Computed properties of Zr4MoC4 (I4/m)

Zr4MoC4 was modelled from Ti4MoC4 (I4/m) by replacing Ti by Zr.

Structure relaxed by r2SCAN in the program VASP. Relaxed separately: PBEsol (Quantum ESPRESSO) and the machine-learned potential MACE-MPA-0.

Computing times, on virtual CPUs of a shared Intel Xeon server
Method | k-points | One run
r2SCAN (VASP) | 9×9×9 | not given
r2SCAN (GPAW) | 9×9×9 | 7.7 min on 8 CPUs
PBEsol (Quantum ESPRESSO) | 9×9×9 | not given
TASK (VASP) | 9×9×9 | not given
MACE-MPA-0 | n/a | under 1 s on 1 CPU
PBEsol+DMFT (w2dynamics) | 8×8×8 | not given
One run is the wall time to compute the 9-atom cell from scratch, at fixed geometry with those k-points, plus any analysis of its bands, orbitals and charges, which differs between methods. DMFT's k-points and times are for primitive cells, which can have fewer atoms, and one run covers its bands and all the iterations of its loop.

The formation energy's elemental references include diamond-cubic C. The density of states is a broadened average over interpolated bands, and can be 20% or more from the value at the Fermi level itself. The k-mesh alone can make changes of about 3% in the density of states, so its trend here is hardly resolved.

The crystal is tetragonal (I4/m). Its primitive cell in JSON:
{"lattice_angstrom": [[-3.6099, 3.6099, 2.3713], [3.6099, -3.6099, 2.3713], [3.6099, 3.6099, -2.3713]], "species": ["C", "C", "C", "C", "Zr", "Zr", "Zr", "Zr", "Mo"], "fractional": [[0.093, 0.7098, 0.8028], [0.907, 0.2902, 0.1972], [0.2902, 0.093, 0.3832], [0.7098, 0.907, 0.6168], [0.1944, 0.3934, 0.5878], [0.8056, 0.6066, 0.4122], [0.6066, 0.1944, 0.801], [0.3934, 0.8056, 0.199], [0.0, 0.0, 0.0]]}

Formation energy (eV/atom): r2SCAN gives −0.828, PBEsol gives −0.738, MACE-MPA-0 gives −0.705
Volume per atom (Å³): r2SCAN gives 13.73, PBEsol gives 13.34, MACE-MPA-0 gives 13.76
Bulk modulus (GPa): MACE-MPA-0 gives 225
Density of states within 0.4 eV of E_F (states/eV per atom): r2SCAN gives 0.41, PBEsol gives 0.43

It has no band gap in r2SCAN, and the states at the Fermi level are mainly Zr d and Mo d. Dynamical mean-field theory (PBEsol+DMFT in w2dynamics; U = 3.2 eV and J = 0.53 eV on Mo d) describes the paramagnet at 600 K. Such results depend on U and J. The paramagnet is a Fermi liquid. It has a mass enhancement of 1.1 and no large unscreened d moment.

At 0 K, MACE-MPA-0 finds no imaginary vibration in a supercell of 72 atoms.